Relaxed structures: Al2B3N5

In Al2B3N5, one B atom in 12 (site 1 of 3) was replaced by Si or Ge. All runs used one cell of 40 atoms, in which the atoms and the lattice relaxed.

Si substituting for B (site 1 of 3) in Al2B3N5 (R3m), 1 in 12, relaxed in PBEsol (GPAW):
{"group": "R3m", "cell": {"a": 5.593, "c": 34.713}, "sites": [["Al", "3a", 0, 0, 0.4051], ["Al", "3a", 0, 0, 0.9944], ["Al", "9b", 0.0003, 0.5001, 0.9949], ["Al", "9b", 0.1719, 0.3439, 0.7364], ["B", "3a", 0, 0, 0.1991], ["B", "3a", 0, 0, 0.593], ["B", "9b", 0.0044, 0.5022, 0.2002], ["B", "9b", 0.1668, 0.3336, 0.1385], ["B", "9b", 0.1672, 0.3345, 0.9255], ["N", "3a", 0, 0, 0.1546], ["N", "3a", 0, 0, 0.3518], ["N", "3a", 0, 0, 0.5484], ["N", "3a", 0, 0, 0.7568], ["N", "3a", 0, 0, 0.9396], ["N", "9b", 0.0017, 0.5009, 0.94], ["N", "9b", 0.017, 0.5085, 0.1553], ["N", "9b", 0.1669, 0.3337, 0.0953], ["N", "9b", 0.167, 0.3339, 0.8807], ["N", "9b", 0.1672, 0.3344, 0.6837], ["Si", "3a", 0, 0, 0.8055]]}
